Relaxed structures: Sc5NO5

Films of Sc5NO5 with (100) faces were cut to different thicknesses. Each has the bulk's composition, and bare surfaces. Indices refer to the conventional cell of the ordered crystal (C2/m). The in-plane lattice was held at the bulk's, and all atoms relaxed.

The (100) surface of Sc5NO5 (C2/m), 4.7 Å film, relaxed in r2SCAN:
11
Lattice="6.2331 0 0 0 4.3475 0 0 0 16.3048" pbc="T T F"
O 0.15 2.174 6.575
O 3.013 2.174 6.575
Sc 3.211 0 6.686
Sc 6.185 0 6.686
N 1.582 0 8.152
O 4.698 0 8.152
Sc 1.582 2.174 8.152
Sc 3.211 0 9.618
Sc 6.185 0 9.618
O 0.15 2.174 9.73
O 3.013 2.174 9.73

The (100) surface of Sc5NO5 (C2/m), 4.7 Å film, relaxed in PBEsol:
11
Lattice="6.193 0 0 0 4.3233 0 0 0 16.3048" pbc="T T F"
O 0.144 2.162 6.567
O 2.998 2.162 6.567
Sc 3.18 0 6.707
Sc 6.155 0 6.707
N 1.571 0 8.152
O 4.668 0 8.152
Sc 1.571 2.162 8.152
Sc 3.18 0 9.598
Sc 6.155 0 9.598
O 0.144 2.162 9.737
O 2.998 2.162 9.737

The (100) surface of Sc5NO5 (C2/m), 9.4 Å film, relaxed in r2SCAN:
22
Lattice="6.2331 0 0 0 4.3475 0 0 0 20.9823" pbc="T T F"
O 3.025 2.174 6.544
Sc 3.26 0 6.594
Sc 6.145 0 6.609
O 0.148 2.174 6.555
Sc 1.588 2.174 7.95
N 1.58 0 8.122
O 4.717 0 8.159
Sc 3.177 0 9.592
Sc 6.231 0 9.63
O 0.111 2.174 9.832
O 3.063 2.174 9.814
O 1.682 0 11.168
O 4.633 0 11.15
Sc 1.567 2.174 11.39
Sc 4.746 2.174 11.353
O 0.027 2.174 12.823
N 3.164 2.174 12.86
Sc 3.157 0 13.032
O 1.719 0 14.439
O 4.597 0 14.427
Sc 1.485 2.174 14.388
Sc 4.833 2.174 14.374

The (100) surface of Sc5NO5 (C2/m), 9.4 Å film, relaxed in PBEsol:
22
Lattice="6.193 0 0 0 4.3233 0 0 0 20.9823" pbc="T T F"
O 0.117 2.162 6.571
O 3.023 2.162 6.564
Sc 3.207 0 6.726
Sc 6.13 0 6.741
Sc 1.566 2.162 8.025
N 1.572 0 8.094
O 4.68 0 8.17
Sc 3.155 0 9.628
Sc 0.007 0 9.684
O 0.108 2.162 9.804
O 3.051 2.162 9.806
O 1.663 0 11.177
O 4.607 0 11.178
Sc 4.708 2.162 11.298
Sc 1.56 2.162 11.355
O 0.034 2.162 12.812
N 3.142 2.162 12.889
Sc 3.148 0 12.958
Sc 4.777 2.162 14.241
Sc 1.507 2.162 14.256
O 1.691 0 14.418
O 4.597 0 14.411

The (100) surface of Sc5NO5 (C2/m), 14.0 Å film, relaxed in r2SCAN:
33
Lattice="6.2331 0 0 0 4.3475 0 0 0 25.6598" pbc="T T F"
O 3.019 2.174 6.538
Sc 3.254 0 6.576
Sc 6.133 0 6.613
O 0.133 2.174 6.555
Sc 1.578 2.174 7.927
N 1.576 0 8.098
O 4.709 0 8.142
Sc 0.001 0 9.631
Sc 3.178 0 9.561
O 0.104 2.174 9.813
O 3.071 2.174 9.816
O 4.638 0 11.147
O 1.674 0 11.166
Sc 4.729 2.174 11.29
Sc 1.566 2.174 11.359
Sc 3.163 0 12.83
O 0.047 2.174 12.83
N 3.163 2.174 12.83
Sc 4.76 2.174 14.301
Sc 1.598 2.174 14.37
O 1.688 0 14.512
O 4.652 0 14.494
O 3.255 2.174 15.844
O 6.222 2.174 15.846
Sc 0.092 0 16.029
Sc 3.149 0 16.099
O 1.617 0 17.517
N 4.75 0 17.561
Sc 4.749 2.174 17.733
Sc 0.194 0 19.047
Sc 3.073 0 19.084
O 3.307 2.174 19.122
O 6.193 2.174 19.105

The (100) surface of Sc5NO5 (C2/m), 14.0 Å film, relaxed in PBEsol:
33
Lattice="6.193 0 0 0 4.3233 0 0 0 25.6598" pbc="T T F"
O 0.117 2.162 6.566
O 3.024 2.162 6.557
Sc 3.207 0 6.719
Sc 6.132 0 6.738
Sc 1.569 2.162 8.01
N 1.571 0 8.1
O 4.68 0 8.173
Sc 3.153 0 9.61
Sc 0.008 0 9.673
O 0.101 2.162 9.822
O 3.051 2.162 9.824
O 1.659 0 11.194
O 4.613 0 11.187
Sc 4.7 2.162 11.286
Sc 1.552 2.162 11.369
Sc 3.143 0 12.83
O 0.046 2.162 12.83
N 3.143 2.162 12.83
Sc 4.734 2.162 14.291
Sc 1.585 2.162 14.374
O 1.672 0 14.473
O 4.627 0 14.466
O 3.235 2.162 15.836
O 6.185 2.162 15.838
Sc 0.085 0 15.987
Sc 3.133 0 16.05
O 1.605 0 17.487
N 4.715 0 17.56
Sc 4.716 2.162 17.65
Sc 0.153 0 18.922
Sc 3.079 0 18.941
O 3.262 2.162 19.102
O 6.169 2.162 19.094
